Computed properties of MgYZn2Pb (I-4m2)

This crystal was derived from MgLaZn2In (I-4m2) by replacing La by Y, then replacing In by Pb.

How was it computed?
Our DFT code relaxed the cell in r2SCAN, with our DFT code's soft PAW datasets, plane waves to 500 eV, Gaussian smearing of 0.1 eV. A copy was also relaxed with the hybrid HSE06 (our DFT code), PBEsol (our DFT code) and the machine-learned potential PET-OMat-S.

Computing times, on virtual CPUs of a shared AMD EPYC server
Method | k-points | One run
r2SCAN (our DFT code) | 10×10×10 | 62 s on 1 CPU
r2SCAN (GPAW) | 10×10×10 | not given
PBEsol (our DFT code) | 10×10×10 | 36 s on 1 CPU
r2SCAN+SOC (our DFT code) | 10×10×10 | 1.9 min on 1 CPU
OFR2 (VASP) | 10×10×10 | not given
HSE06 (our DFT code) | 8×8×8 | 53 s on 6 CPUs
PET-OMat-S | n/a | under 1 s on 1 CPU
One run is the wall time to compute the 5-atom cell from scratch, at fixed geometry with those k-points, plus any analysis of its bands, orbitals and charges, which differs between methods.

HSE06 tends to make a metal's bands too wide and its moments too large, so a GGA is often nearer to measurement. The density of states is a broadened average over interpolated bands, and can be 20% or more from the value at the Fermi level itself.

Where are the atoms?
The crystal is tetragonal (I-4m2). Its primitive cell in fractional coordinates:
a, b, c = 6.588, 6.588, 4.293 Å; α, β, γ = 70.98°, 70.98°, 38.03°
Mg 0.25 0.25 0.25
Zn 0.4005 0.4005 0.5995
Zn 0.5995 0.5995 0.4005
Pb 0.75 0.75 0.75
Y 0 0 0

What is known of its stability?
At 0 K, r2SCAN finds no imaginary vibration at the zone centre.

What does the calculation predict?
Property | Method and value
Formation energy (eV/atom) | r2SCAN gives −0.299, HSE06 gives −0.285, PBEsol gives −0.247, PET-OMat-S gives −0.219
Volume per atom (Å³) | r2SCAN gives 21.55, HSE06 gives 21.91, PBEsol gives 21.14, PET-OMat-S gives 22.19
Bulk modulus (GPa) | HSE06 gives 60, PBEsol gives 64, PET-OMat-S gives 55
Density of states at E_F (states/eV per atom) | r2SCAN gives 0.22, HSE06 gives 0.19, PBEsol gives 0.25
Shear modulus (GPa) | HSE06 gives 35, PBEsol gives 37, PET-OMat-S gives 23
Debye temperature from elasticity (K) | HSE06 gives 266, PBEsol gives 273, PET-OMat-S gives 218
Highest phonon at Γ (cm⁻¹) | r2SCAN gives 260, HSE06 gives 255, PBEsol gives 265, PET-OMat-S gives 252

It has no band gap in r2SCAN. It has none in HSE06 either.